Relaxed structures: WSn3O8

The amount of Ga in WSn3O8 was varied, by putting it in place of one Sn atom (site 1 of 3) in cells of 36 and 24 atoms. In each cell the atoms and the lattice relaxed.

Ga substituting for Sn (site 1 of 3) in WSn3O8 (Pmmm), 11.1% Ga, relaxed in PBEsol (VASP) (doubtful: the cells may differ in a second way, such as a distortion that only some of them made, so their differences needn't come from the stated change):
{"group": "Pmmm", "cell": {"a": 6.717, "b": 6.815, "c": 9.374}, "sites": [["Ga", "1e", 0, 0.5, 0], ["O", "2i", 0.2083, 0, 0], ["O", "2k", 0.2987, 0.5, 0], ["O", "2n", 0, 0.3049, 0.5], ["O", "2p", 0.5, 0.2116, 0.5], ["O", "4u", 0, 0.3019, 0.1613], ["O", "4v", 0.5, 0.1792, 0.1706], ["O", "4w", 0.2101, 0, 0.3367], ["O", "4x", 0.3054, 0.5, 0.3313], ["Sn", "1c", 0, 0, 0.5], ["Sn", "1h", 0.5, 0.5, 0.5], ["Sn", "2q", 0, 0, 0.1664], ["Sn", "2r", 0, 0.5, 0.328], ["Sn", "2t", 0.5, 0.5, 0.1634], ["W", "1b", 0.5, 0, 0], ["W", "2s", 0.5, 0, 0.3543]]}

Ga substituting for Sn (site 1 of 3) in WSn3O8 (Pmmm), 16.7% Ga, relaxed in PBEsol (VASP):
24
Lattice="6.2865 0 0 0 -6.6807 0 -3.1432 0 -6.7405" pbc="T T T"
Sn -0.014 -6.676 -6.725
Sn 3.129 -6.676 -6.725
O 1.558 -5.275 -6.699
W -1.585 -3.336 -6.725
W 1.558 -3.336 -6.726
O 1.558 -1.396 -6.699
O -0.024 -3.336 -5.444
O 3.139 -3.336 -5.444
O -0.054 -6.676 -4.681
O 3.17 -6.676 -4.681
Sn 1.558 -6.676 -3.356
Ga 4.701 -6.676 -3.354
O 4.701 -4.683 -3.354
O 1.558 -4.624 -3.357
Sn -0.044 -3.336 -3.355
Sn 3.159 -3.336 -3.355
O 1.558 -2.047 -3.357
O 4.701 -1.988 -3.354
O -0.053 -6.676 -2.03
O 3.169 -6.676 -2.03
O -0.015 -3.336 -1.267
O 3.131 -3.336 -1.267
O 1.558 -5.275 -0.012
O 1.558 -1.396 -0.012
